Relaxed structures: ZrNbC2

In ZrNbC2, one Zr atom in 8 was replaced by Hf or Pb. All runs used one cell of 32 atoms, in which the atoms and the lattice relaxed.

Hf substituting for Zr in ZrNbC2 (P4/mmm), 1 in 8, relaxed in PBE (VASP):
{"group": "I4/mmm", "cell": {"a": 9.178, "c": 9.163}, "sites": [["C", "4d", 0, 0.5, 0.25], ["C", "4e", 0, 0, 0.2487], ["C", "8f", 0.25, 0.25, 0.25], ["C", "8i", 0, 0.2485, 0], ["C", "8j", 0, 0.25, 0.5], ["Hf", "2a", 0, 0, 0], ["Nb", "16n", 0, 0.2499, 0.2501], ["Zr", "2b", 0, 0, 0.5], ["Zr", "4c", 0, 0.5, 0], ["Zr", "8h", 0.2498, 0.2498, 0]]}

Pb substituting for Zr in ZrNbC2 (P4/mmm), 1 in 8, relaxed in PBE (VASP):
{"group": "I4/mmm", "cell": {"a": 9.226, "c": 9.224}, "sites": [["C", "4d", 0, 0.5, 0.25], ["C", "4e", 0, 0, 0.2567], ["C", "8f", 0.25, 0.25, 0.25], ["C", "8i", 0, 0.2575, 0], ["C", "8j", 0, 0.2493, 0.5], ["Nb", "16n", 0, 0.2533, 0.256], ["Pb", "2a", 0, 0, 0], ["Zr", "2b", 0, 0, 0.5], ["Zr", "4c", 0, 0.5, 0], ["Zr", "8h", 0.248, 0.248, 0]]}
